Relaxed structures: In3GaSe4

One point defect at a time was put into In3GaSe4: Se vacancy (site 3 of 4); In vacancy (site 2 of 3); F interstitial. The perfect cell has 32 atoms. Its lattice was held, and the atoms relaxed.

A neutral Se vacancy (site 3 of 4) in In3GaSe4 (P3m1), 32-atom cell, relaxed in PBE+D3(BJ) (Quantum ESPRESSO):
{"group": "P3m1", "cell": {"a": 7.921, "c": 16.552}, "sites": [["Ga", "1c", "2/3", "1/3", 0.3342], ["Ga", "3d", 0.1665, 0.333, 0.3363], ["In", "1a", 0, 0, 0.6614], ["In", "1a", 0, 0, 0.829], ["In", "1c", "2/3", "1/3", 0.1759], ["In", "3d", 0.1667, 0.3334, 0.1776], ["In", "3d", 0.5039, 0.0078, 0.8309], ["In", "3d", 0.5196, 0.0392, 0.6597], ["Se", "1a", 0, 0, 0.0974], ["Se", "1a", 0, 0, 0.4024], ["Se", "1c", "2/3", "1/3", 0.9172], ["Se", "3d", 0.0012, 0.5006, 0.0972], ["Se", "3d", 0.1668, 0.3335, 0.9088], ["Se", "3d", 0.1693, 0.3385, 0.586], ["Se", "3d", 0.5012, 0.0024, 0.4025]]}

A neutral In vacancy (site 2 of 3) in In3GaSe4 (P3m1), 32-atom cell, spin-polarized, relaxed in PBE+D3(BJ) (Quantum ESPRESSO):
31
Lattice="3.9604 -6.8595 0 -7.9207 0 0 0 0 -16.5517" pbc="T T T"
Se -0.03 -6.852 -15.125
Se -1.995 -3.43 -15.097
Se 1.973 -3.435 -15.113
Se -0.015 -0.001 -15.095
In -1.996 -5.717 -13.767
In 1.953 -5.719 -13.792
In -3.979 -2.276 -13.792
In -0.001 -2.296 -13.78
In -2.016 -5.704 -10.973
In 1.934 -5.703 -10.995
In -4.003 -2.266 -10.995
In -0.022 -2.282 -10.989
Se 3.912 -6.852 -9.668
Se -2.019 -3.405 -9.668
Se -0.037 -6.847 -9.648
Se 1.954 -3.423 -9.647
Se -2.309 -5.522 -6.638
Se -0.128 -2.208 -6.587
Se 1.615 -5.626 -6.331
Se -4.216 -2.009 -6.33
Ga 3.714 -6.791 -5.481
Ga -2.158 -3.244 -5.48
Ga -0.481 -6.577 -5.279
Ga 1.775 -3.307 -5.264
Se -1.075 -6.234 -2.874
In -1.793 -3.546 -2.899
In -7.724 -0.096 -2.9
In -5.699 -3.563 -2.652
Se 2.216 -5.909 -1.588
Se -3.669 -2.383 -1.59
Se 0.155 -2.37 -1.535

A neutral F interstitial in In3GaSe4 (P3m1), 32-atom cell, relaxed in PBE+D3(BJ) (Quantum ESPRESSO):
{"group": "P3m1", "cell": {"a": 7.921, "c": 16.552}, "sites": [["F", "1b", "1/3", "2/3", 0.7368], ["Ga", "1c", "2/3", "1/3", 0.3321], ["Ga", "3d", 0.1669, 0.3338, 0.332], ["In", "1a", 0, 0, 0.6622], ["In", "1a", 0, 0, 0.8306], ["In", "1c", "2/3", "1/3", 0.1733], ["In", "3d", 0.0022, 0.5011, 0.6626], ["In", "3d", 0.1669, 0.3337, 0.173], ["In", "3d", 0.5024, 0.0047, 0.8304], ["Se", "1a", 0, 0, 0.0938], ["Se", "1a", 0, 0, 0.3974], ["Se", "1c", "2/3", "1/3", 0.5794], ["Se", "1c", "2/3", "1/3", 0.9165], ["Se", "3d", 0.1657, 0.3313, 0.5822], ["Se", "3d", 0.1668, 0.3336, 0.9094], ["Se", "3d", 0.5001, 0.0001, 0.398], ["Se", "3d", 0.5002, 0.0004, 0.0935]]}
